Relaxed structures: Ru3Rh4Co7

The amount of Cu in Ru3Rh4Co7 was varied, by putting it in place of one Rh atom (site 4 of 4) in cells of 42 and 14 atoms. In each cell the atoms and the lattice relaxed.

Ru3Rh4Co7 (P3m1), spin-polarized, relaxed in r2SCAN:
{"group": "P3m1", "cell": {"a": 2.63, "c": 28.949}, "sites": [["Co", "1b", "1/3", "2/3", 0.0354], ["Co", "1b", "1/3", "2/3", 0.4643], ["Co", "1b", "1/3", "2/3", 0.7503], ["Co", "1c", "2/3", "1/3", 0.1025], ["Co", "1c", "2/3", "1/3", 0.3976], ["Co", "1c", "2/3", "1/3", 0.5311], ["Co", "1c", "2/3", "1/3", 0.9695], ["Rh", "1b", "1/3", "2/3", 0.1736], ["Rh", "1b", "1/3", "2/3", 0.8966], ["Rh", "1c", "2/3", "1/3", 0.2526], ["Rh", "1c", "2/3", "1/3", 0.6773], ["Ru", "1b", "1/3", "2/3", 0.3268], ["Ru", "1b", "1/3", "2/3", 0.6017], ["Ru", "1c", "2/3", "1/3", 0.8208]]}

Ru3Rh4Co7 (P3m1), spin-polarized, relaxed in r2SCAN+rVV10:
{"group": "P3m1", "cell": {"a": 2.622, "c": 28.852}, "sites": [["Co", "1b", "1/3", "2/3", 0.0354], ["Co", "1b", "1/3", "2/3", 0.4643], ["Co", "1b", "1/3", "2/3", 0.7503], ["Co", "1c", "2/3", "1/3", 0.1025], ["Co", "1c", "2/3", "1/3", 0.3977], ["Co", "1c", "2/3", "1/3", 0.5311], ["Co", "1c", "2/3", "1/3", 0.9695], ["Rh", "1b", "1/3", "2/3", 0.1736], ["Rh", "1b", "1/3", "2/3", 0.8966], ["Rh", "1c", "2/3", "1/3", 0.2524], ["Rh", "1c", "2/3", "1/3", 0.6774], ["Ru", "1b", "1/3", "2/3", 0.3268], ["Ru", "1b", "1/3", "2/3", 0.6017], ["Ru", "1c", "2/3", "1/3", 0.8208]]}

Cu substituting for Rh (site 4 of 4) in Ru3Rh4Co7 (P3m1), 8.33% Cu, spin-polarized, relaxed in r2SCAN:
{"group": "P31m", "cell": {"a": 4.544, "c": 28.968}, "sites": [["Co", "1a", 0, 0, 0.0356], ["Co", "1a", 0, 0, 0.4646], ["Co", "1a", 0, 0, 0.7506], ["Co", "2b", "1/3", "2/3", 0.0346], ["Co", "2b", "1/3", "2/3", 0.4645], ["Co", "2b", "1/3", "2/3", 0.7506], ["Co", "3c", 0, 0.3278, 0.9691], ["Co", "3c", 0, 0.3333, 0.3977], ["Co", "3c", 0, 0.3333, 0.5312], ["Co", "3c", 0, 0.3345, 0.1021], ["Cu", "1a", 0, 0, 0.897], ["Rh", "1a", 0, 0, 0.1731], ["Rh", "2b", "1/3", "2/3", 0.1733], ["Rh", "2b", "1/3", "2/3", 0.8968], ["Rh", "3c", 0, 0.3333, 0.2523], ["Rh", "3c", 0, 0.3335, 0.6777], ["Ru", "1a", 0, 0, 0.3269], ["Ru", "1a", 0, 0, 0.6019], ["Ru", "2b", "1/3", "2/3", 0.3269], ["Ru", "2b", "1/3", "2/3", 0.602], ["Ru", "3c", 0, 0.3302, 0.8208]]}

Cu substituting for Rh (site 4 of 4) in Ru3Rh4Co7 (P3m1), 8.33% Cu, spin-polarized, relaxed in PBEsol:
{"group": "P31m", "cell": {"a": 4.518, "c": 28.604}, "sites": [["Co", "1a", 0, 0, 0.0352], ["Co", "1a", 0, 0, 0.465], ["Co", "1a", 0, 0, 0.7508], ["Co", "2b", "1/3", "2/3", 0.0345], ["Co", "2b", "1/3", "2/3", 0.465], ["Co", "2b", "1/3", "2/3", 0.7506], ["Co", "3c", 0, 0.3288, 0.9685], ["Co", "3c", 0, 0.3331, 0.3981], ["Co", "3c", 0, 0.3334, 0.5316], ["Co", "3c", 0, 0.3342, 0.1017], ["Cu", "1a", 0, 0, 0.8968], ["Rh", "1a", 0, 0, 0.1734], ["Rh", "2b", "1/3", "2/3", 0.1733], ["Rh", "2b", "1/3", "2/3", 0.8963], ["Rh", "3c", 0, 0.3331, 0.678], ["Rh", "3c", 0, 0.3334, 0.2523], ["Ru", "1a", 0, 0, 0.3278], ["Ru", "1a", 0, 0, 0.6019], ["Ru", "2b", "1/3", "2/3", 0.3278], ["Ru", "2b", "1/3", "2/3", 0.6018], ["Ru", "3c", 0, 0.3307, 0.82]]}

Cu substituting for Rh (site 4 of 4) in Ru3Rh4Co7 (P3m1), 8.33% Cu, spin-polarized, relaxed in r2SCAN+rVV10:
{"group": "P31m", "cell": {"a": 4.53, "c": 28.871}, "sites": [["Co", "1a", 0, 0, 0.0357], ["Co", "1a", 0, 0, 0.4646], ["Co", "1a", 0, 0, 0.7506], ["Co", "2b", "1/3", "2/3", 0.0346], ["Co", "2b", "1/3", "2/3", 0.4645], ["Co", "2b", "1/3", "2/3", 0.7506], ["Co", "3c", 0, 0.3273, 0.9691], ["Co", "3c", 0, 0.3333, 0.3977], ["Co", "3c", 0, 0.3333, 0.5312], ["Co", "3c", 0, 0.3345, 0.102], ["Cu", "1a", 0, 0, 0.897], ["Rh", "1a", 0, 0, 0.1731], ["Rh", "2b", "1/3", "2/3", 0.1733], ["Rh", "2b", "1/3", "2/3", 0.8969], ["Rh", "3c", 0, 0.3333, 0.2522], ["Rh", "3c", 0, 0.3335, 0.6778], ["Ru", "1a", 0, 0, 0.3269], ["Ru", "1a", 0, 0, 0.602], ["Ru", "2b", "1/3", "2/3", 0.3269], ["Ru", "2b", "1/3", "2/3", 0.602], ["Ru", "3c", 0, 0.3303, 0.8208]]}

Cu substituting for Rh (site 4 of 4) in Ru3Rh4Co7 (P3m1), 25% Cu, spin-polarized, relaxed in r2SCAN:
14
Lattice="2.6173 0 0 -1.3087 2.2667 0 0 0 28.9308" pbc="T T T"
Co 0 1.511 0.971
Co 1.309 0.756 2.935
Rh 0 1.511 4.996
Rh 1.309 0.756 7.29
Ru 0 1.511 9.449
Co 1.309 0.756 11.503
Co 0 1.511 13.438
Co 1.309 0.756 15.378
Ru 0 1.511 17.428
Rh 1.309 0.756 19.625
Co 0 1.511 21.75
Ru 1.309 0.756 23.775
Cu 0 1.511 25.967
Co 1.309 0.756 28.012

Cu substituting for Rh (site 4 of 4) in Ru3Rh4Co7 (P3m1), 25% Cu, spin-polarized, relaxed in PBEsol:
14
Lattice="2.6026 0 0 -1.3013 2.2539 0 0 0 28.5456" pbc="T T T"
Co 0 1.503 0.956
Co 1.301 0.751 2.881
Rh 0 1.503 4.932
Rh 1.301 0.751 7.191
Ru 0 1.503 9.349
Co 1.301 0.751 11.364
Co 0 1.503 13.279
Co 1.301 0.751 15.187
Ru 0 1.503 17.199
Rh 1.301 0.751 19.379
Co 0 1.503 21.458
Ru 1.301 0.751 23.425
Cu 0 1.503 25.599
Co 1.301 0.751 27.62

Cu substituting for Rh (site 4 of 4) in Ru3Rh4Co7 (P3m1), 25% Cu, spin-polarized, relaxed in r2SCAN+rVV10:
14
Lattice="2.6094 0 0 -1.3047 2.2598 0 0 0 28.8256" pbc="T T T"
Co 0 1.507 0.965
Co 1.305 0.753 2.92
Rh 0 1.507 4.977
Rh 1.305 0.753 7.259
Ru 0 1.507 9.414
Co 1.305 0.753 11.462
Co 0 1.507 13.391
Co 1.305 0.753 15.323
Ru 0 1.507 17.368
Rh 1.305 0.753 19.56
Co 0 1.507 21.673
Ru 1.305 0.753 23.69
Cu 0 1.507 25.871
Co 1.305 0.753 27.905
